Crystal record: Pb3S2Cl2 (C2/m)

Pb3S2Cl2 was built from Pb3S2Br2 (C2/m) by replacing Br by Cl.

Method
We optimised the atoms and lattice with plane-wave r2SCAN in our DFT code, keeping the symmetry. We then ran the hybrid HSE06 (our DFT code) on the result. For comparison we relaxed it with PBEsol (our DFT code) and mBEEF (VASP).

Computing times, on virtual CPUs of a shared AMD EPYC server
Method | k-points | One run
r2SCAN (our DFT code) | 7×7×4 | 61 s on 1 CPU
PBEsol (our DFT code) | 7×7×4 | 29 s on 1 CPU
mBEEF (VASP) | 7×7×4 | not given
HSE06 (our DFT code) | 4×4×2 | 47 s on 1 CPU
DD-r2SCANH (our DFT code) | 4×4×2 | 78 s on 1 CPU
One run is the wall time to compute the 7-atom cell from scratch, at fixed geometry with those k-points, plus any analysis of its bands, orbitals and charges, which differs between methods. One run of DD-r2SCANH (our DFT code) leaves out the run for its permittivity.

Spin-orbit coupling is left out of the properties listed below, though the crystal holds Pb. The formation energy's elemental references include the S8 molecule. mBEEF is a meta-GGA that was fitted to molecules, solids and adsorption together. mBEEF typically makes a semiconductor's gap 0.5 eV too narrow.

Structure
{"space_group": "C2/m (No. 12)", "abc_angstrom": [13.974, 4.207, 7.922], "angles": [90, 104.28, 90], "sites": [["S", "4i", 0.3686, 0, 0.0843], ["Cl", "4i", 0.1399, 0, 0.3386], ["Pb", "2a", 0, 0, 0], ["Pb", "4i", 0.23, 0, 0.7678]]}

Stability
At 0 K, r2SCAN finds no imaginary vibration at the zone centre, though local-orbital LDA in the program CP2K finds almost no stiffness against one strain.

Properties
Property | r2SCAN | HSE06 | PBEsol | mBEEF
Band gap (eV) | 1.83 | 2.13 | 1.31 | 1.94
Formation energy (eV/atom) | −0.969 | n/a | −0.805 | −0.881
Volume per atom (Å³) | 32.24 | n/a | 30.96 | 32.37
Mean static permittivity | 42.1 | n/a | 34.3 | n/a
Bulk modulus (GPa) | n/a | n/a | 22 | n/a
Harmonic-mean electron mass (m_e) | 0.336 | n/a | 0.293 | 0.363
Harmonic-mean hole mass (m_e) | 0.37 | n/a | 0.35 | 0.41

In r2SCAN the gap is direct; the valence edge is mainly S p and Pb s; the conduction edge is mainly Pb p.